Orthorhombic Nb3TiC2N2 from first principles

This crystal was modelled from Nb3VC2N2 (Pmm2; itself made from NbN by substitution) by replacing V by Ti.

Method
The geometry is from r2SCAN (our DFT code, 500 eV cutoff) under symmetry constraints. Values from PBEsol (our DFT code) and the machine-learned potential PET-OMat-S follow a separate relaxation.

Computing times, on virtual CPUs of a shared AMD EPYC server
Method | k-points | One run
r2SCAN (our DFT code) | 12×8×6 | 2 min on 1 CPU
r2SCAN (VASP) | 12×8×6 | not given
PBEsol (our DFT code) | 12×8×6 | 61 s on 1 CPU
mBEEF (VASP) | 12×8×6 | not given
r2SCAN+SOC (our DFT code) | 12×8×6 | 3.1 min on 2 CPUs
HSE06 (our DFT code) | 10×7×5 | 2.1 min on 4 CPUs
HSE12+SOC (our DFT code) | 10×7×5 | 7.9 min on 12 CPUs
PET-OMat-S | n/a | under 1 s on 1 CPU
One run is the wall time to compute the 8-atom cell from scratch, at fixed geometry with those k-points, plus any analysis of its bands, orbitals and charges, which differs between methods.

The formation energy's elemental references include diamond-cubic C. The density of states is a broadened average over interpolated bands, and can be 20% or more from the value at the Fermi level itself.

Structure
Orthorhombic, Pmm2 (No. 25), with a = 3.105 Å, b = 4.401 Å, c = 6.292 Å
C 1a (0, 0, 0.499), 1d (1/2, 1/2, 0.743)
N 1a (0, 0, 0.002), 1d (1/2, 1/2, 0.256)
Ti 1b (0, 1/2, 0.508)
Nb 1b (0, 1/2, 0.991), 1c (1/2, 0, 0.263), 1c (1/2, 0, 0.738)

Stability
At 0 K, PET-OMat-S finds it unstable, with imaginary vibration in a supercell of 32 atoms (down to 34i cm⁻¹).

Properties
Property | r2SCAN | PBEsol | PET-OMat-S
Formation energy (eV/atom) | −1.080 | −1.052 | −0.897
Volume per atom (Å³) | 10.75 | 10.52 | 10.99
Bulk modulus (GPa) | n/a | 309 | 267
Density of states at E_F (states/eV per atom) | 0.35 | 0.36 | n/a
Shear modulus (GPa) | n/a | 192 | 141
Debye temperature from elasticity (K) | n/a | 764 | 663
Highest phonon at Γ (cm⁻¹) | n/a | 701 | 692

It has no band gap in r2SCAN, and the states at the Fermi level are mainly Nb d. It has none in HSE06 or HSE12+SOC either.